Relaxed structures: CuSbS2

Hydrostatic pressure was applied to CuSbS2. The atoms and the lattice relaxed at each pressure.

CuSbS2 (Pnma), relaxed in BEEF-vdW (VASP):
{"group": "Pnma", "cell": {"a": 6.177, "b": 3.858, "c": 14.787}, "sites": [["Cu", "4c", 0.2475, 0.75, 0.3267], ["S", "4c", 0.1274, 0.75, 0.9014], ["S", "4c", 0.1292, 0.25, 0.6772], ["Sb", "4c", 0.2358, 0.75, 0.5665]]}

CuSbS2 (Pnma), at 2 GPa, relaxed in r2SCAN (our DFT code):
{"group": "Pnma", "cell": {"a": 6.017, "b": 3.758, "c": 14.317}, "sites": [["Cu", "4c", 0.2454, 0.25, 0.8265], ["S", "4c", 0.1216, 0.75, 0.902], ["S", "4c", 0.1218, 0.25, 0.6773], ["Sb", "4c", 0.2246, 0.75, 0.5625]]}

CuSbS2 (Pnma), at 2 GPa, relaxed in PBEsol (our DFT code):
{"group": "Pnma", "cell": {"a": 5.948, "b": 3.731, "c": 14.001}, "sites": [["Cu", "4c", 0.2454, 0.25, 0.8282], ["S", "4c", 0.122, 0.25, 0.6773], ["S", "4c", 0.1234, 0.75, 0.9045], ["Sb", "4c", 0.2177, 0.75, 0.5571]]}

CuSbS2 (Pnma), at 2 GPa, relaxed in BEEF-vdW (VASP):
{"group": "Pnma", "cell": {"a": 6.096, "b": 3.814, "c": 14.508}, "sites": [["Cu", "4c", 0.2496, 0.75, 0.3266], ["S", "4c", 0.1252, 0.75, 0.9033], ["S", "4c", 0.1284, 0.25, 0.6763], ["Sb", "4c", 0.2288, 0.75, 0.5621]]}

CuSbS2 (Pnma), at 4 GPa, relaxed in r2SCAN (our DFT code):
{"group": "Pnma", "cell": {"a": 5.96, "b": 3.726, "c": 14.154}, "sites": [["Cu", "4c", 0.2446, 0.25, 0.8266], ["S", "4c", 0.1209, 0.75, 0.9031], ["S", "4c", 0.1222, 0.25, 0.6769], ["Sb", "4c", 0.2207, 0.75, 0.5601]]}

CuSbS2 (Pnma), at 4 GPa, relaxed in PBEsol (our DFT code):
{"group": "Pnma", "cell": {"a": 5.892, "b": 3.701, "c": 13.896}, "sites": [["Cu", "4c", 0.2448, 0.25, 0.8282], ["S", "4c", 0.1227, 0.75, 0.9051], ["S", "4c", 0.123, 0.25, 0.6771], ["Sb", "4c", 0.2144, 0.75, 0.5556]]}

CuSbS2 (Pnma), at 4 GPa, relaxed in BEEF-vdW (VASP):
{"group": "Pnma", "cell": {"a": 6.027, "b": 3.775, "c": 14.326}, "sites": [["Cu", "4c", 0.2495, 0.25, 0.8267], ["S", "4c", 0.1241, 0.75, 0.9044], ["S", "4c", 0.1288, 0.25, 0.6759], ["Sb", "4c", 0.2238, 0.75, 0.5593]]}

CuSbS2 (Pnma), at 6 GPa, relaxed in r2SCAN (our DFT code):
{"group": "Pnma", "cell": {"a": 5.908, "b": 3.698, "c": 14.03}, "sites": [["Cu", "4c", 0.2441, 0.25, 0.8266], ["S", "4c", 0.1204, 0.75, 0.9039], ["S", "4c", 0.1229, 0.25, 0.6766], ["Sb", "4c", 0.2175, 0.75, 0.5582]]}

CuSbS2 (Pnma), at 6 GPa, relaxed in PBEsol (our DFT code):
{"group": "Pnma", "cell": {"a": 5.842, "b": 3.674, "c": 13.81}, "sites": [["Cu", "4c", 0.2446, 0.25, 0.8281], ["S", "4c", 0.1224, 0.75, 0.9056], ["S", "4c", 0.1242, 0.25, 0.6769], ["Sb", "4c", 0.2118, 0.75, 0.5544]]}

CuSbS2 (Pnma), at 6 GPa, relaxed in BEEF-vdW (VASP):
{"group": "Pnma", "cell": {"a": 5.965, "b": 3.741, "c": 14.19}, "sites": [["Cu", "4c", 0.2486, 0.25, 0.8267], ["S", "4c", 0.1233, 0.75, 0.9052], ["S", "4c", 0.1294, 0.25, 0.6756], ["Sb", "4c", 0.2197, 0.75, 0.5573]]}

CuSbS2 (Pnma), at 8 GPa, relaxed in r2SCAN (our DFT code):
{"group": "Pnma", "cell": {"a": 5.862, "b": 3.672, "c": 13.929}, "sites": [["Cu", "4c", 0.2438, 0.25, 0.8265], ["S", "4c", 0.1202, 0.75, 0.9045], ["S", "4c", 0.1238, 0.25, 0.6764], ["Sb", "4c", 0.2149, 0.75, 0.5567]]}

CuSbS2 (Pnma), at 8 GPa, relaxed in PBEsol (our DFT code):
{"group": "Pnma", "cell": {"a": 5.796, "b": 3.649, "c": 13.735}, "sites": [["Cu", "4c", 0.2446, 0.25, 0.8281], ["S", "4c", 0.1223, 0.75, 0.906], ["S", "4c", 0.1257, 0.25, 0.6769], ["Sb", "4c", 0.2097, 0.75, 0.5534]]}

CuSbS2 (Pnma), at 8 GPa, relaxed in BEEF-vdW (VASP):
{"group": "Pnma", "cell": {"a": 5.908, "b": 3.71, "c": 14.082}, "sites": [["Cu", "4c", 0.2475, 0.25, 0.8266], ["S", "4c", 0.1225, 0.75, 0.9058], ["S", "4c", 0.1299, 0.25, 0.6753], ["Sb", "4c", 0.2161, 0.75, 0.5556]]}
